Relaxed structures: AuAgTl6

In AuAgTl6, every Tl atom was replaced by Zn, Cd, In or Hg. Each began in the structure of AuAgTl6, and the atoms and the lattice relaxed within its symmetry.

AuAgIn6 (R-3m), held on the lattice of AuAgTl6, relaxed in PBE (VASP):
{"group": "R-3m", "cell": {"a": 5.485, "c": 25.882}, "sites": [["Ag", "3a", 0, 0, 0], ["Au", "3b", 0, 0, 0.5], ["In", "6c", 0, 0, 0.1341], ["In", "6c", 0, 0, 0.2748], ["In", "6c", 0, 0, 0.3933]]}
